Crystal record: Eu2Fe15Ga2C3 (R-3m)

The starting structure is that of Sm2Fe15Ga2C3 (R-3m), with Sm replaced by Eu.

VASP relaxed the atoms and the lattice in PBE+U, with PBE PAW potentials (C, Fe_pv, Ga_d, Eu), a 520 eV cutoff, Gaussian smearing of 0.1 eV, U = 6 eV on Eu f and 4×4×4 k-points along the computed cell's own vectors. The spins are collinear and spin–orbit coupling is left out, so no moment has an orbital part. An atom's moment is the part within a sphere round it, so the atoms' moments needn't add up to the cell's. In a test, such moments on V to Ni lay typically 0.2 to 0.4 μB from measured ordered moments.

Computing times, on virtual CPUs of a shared Intel Xeon server
Method | k-points | Work | Runs | Total CPU time
PBE+U (VASP) | 4×4×4 | 1 cell of 22 atoms, relaxed | 4 | 27 h
A total includes any relaxation, mostly from another method's geometry, and further runs for band edges, spin states, other properties or references, whose cells and meshes can differ.

The PBE+U formation energy is against the pure elements, each relaxed by the same method, and has no fitted corrections. In a test on known compounds, such values lay typically 0.05 eV per atom from measured enthalpies, and over 0.18 in one case of ten. It doesn't show whether the crystal is stable against other compounds.

The crystal is trigonal, R-3m (No. 166, hexagonal axes), with a = 8.785 Å, c = 12.537 Å. These and the sites are of the conventional cell, and the computed one has 22 atoms.

Element | Site | Position | Spin moment in PBE+U (μB)
C | 9e | 0, 1/2, 0 | −0.14
Fe | 9d | 0, 1/2, 1/2 | 2.40
Fe | 18f | 0, 0.2865, 0 | 1.91
Fe | 18h | 0.1615, 0.3230, 0.1810 | 2.19
Ga | 6c | 0, 0, 0.1031 | −0.09
Eu | 6c | 0, 0, 0.3526 | −6.68

Property | Method and value
Net spin moment of the 22-atom cell | PBE+U gives 16.27 μB
Formation energy | PBE+U gives −0.001 eV/atom
Volume | PBE+U gives 12.69 Å³ per atom

In PBE+U the state given has antiparallel spins that don't cancel, and no gap or one of under 0.1 eV. Its spins started with sizes of 3 μB on Fe and 7 μB on Eu. The crystal was relaxed from a start with the spin of Eu opposed to those of the 3d metals. No other order was tried, so the true one is left open. The relaxation kept the symmetry of the atoms and their starting spins. Any distortions of under 0.02 Å were then averaged out.